Relaxed structures: Ti2TaFe

In Ti2TaFe, every Fe atom was replaced by Cr, Ni, Mo or Os. Each began in the structure of Ti2TaFe, and the atoms and the lattice relaxed within its symmetry.

Ti2TaFe (P4/mmm), relaxed in PBEsol (VASP):
{"group": "P4/mmm", "cell": {"a": 2.953, "c": 6.752}, "sites": [["Fe", "1d", 0.5, 0.5, 0.5], ["Ta", "1c", 0.5, 0.5, 0], ["Ti", "2g", 0, 0, 0.2865]]}

Ti2TaCr (P4/mmm), relaxed in PBEsol (VASP):
{"group": "P4/mmm", "cell": {"a": 3.013, "c": 6.707}, "sites": [["Cr", "1d", 0.5, 0.5, 0.5], ["Ta", "1c", 0.5, 0.5, 0], ["Ti", "2g", 0, 0, 0.2854]]}

Ti2TaNi (P4/mmm), relaxed in PBEsol (VASP):
{"group": "P4/mmm", "cell": {"a": 2.939, "c": 7.0}, "sites": [["Ni", "1d", 0.5, 0.5, 0.5], ["Ta", "1c", 0.5, 0.5, 0], ["Ti", "2g", 0, 0, 0.2798]]}

Ti2TaMo (P4/mmm), relaxed in PBEsol (VASP):
{"group": "P4/mmm", "cell": {"a": 3.135, "c": 6.563}, "sites": [["Mo", "1d", 0.5, 0.5, 0.5], ["Ta", "1c", 0.5, 0.5, 0], ["Ti", "2g", 0, 0, 0.2702]]}

Ti2TaOs (P4/mmm), relaxed in PBEsol (VASP):
{"group": "P4/mmm", "cell": {"a": 3.061, "c": 6.665}, "sites": [["Os", "1d", 0.5, 0.5, 0.5], ["Ta", "1c", 0.5, 0.5, 0], ["Ti", "2g", 0, 0, 0.2723]]}

Ti2TaMo (P4/mmm), held on the lattice of Ti2TaFe, relaxed in r2SCAN (VASP):
{"group": "P4/mmm", "cell": {"a": 2.971, "c": 6.872}, "sites": [["Mo", "1d", 0.5, 0.5, 0.5], ["Ta", "1c", 0.5, 0.5, 0], ["Ti", "2g", 0, 0, 0.2723]]}

Ti2TaMo (P4/mmm), held on the lattice of Ti2TaFe, relaxed in PBEsol (VASP):
{"group": "P4/mmm", "cell": {"a": 2.953, "c": 6.752}, "sites": [["Mo", "1d", 0.5, 0.5, 0.5], ["Ta", "1c", 0.5, 0.5, 0], ["Ti", "2g", 0, 0, 0.2702]]}
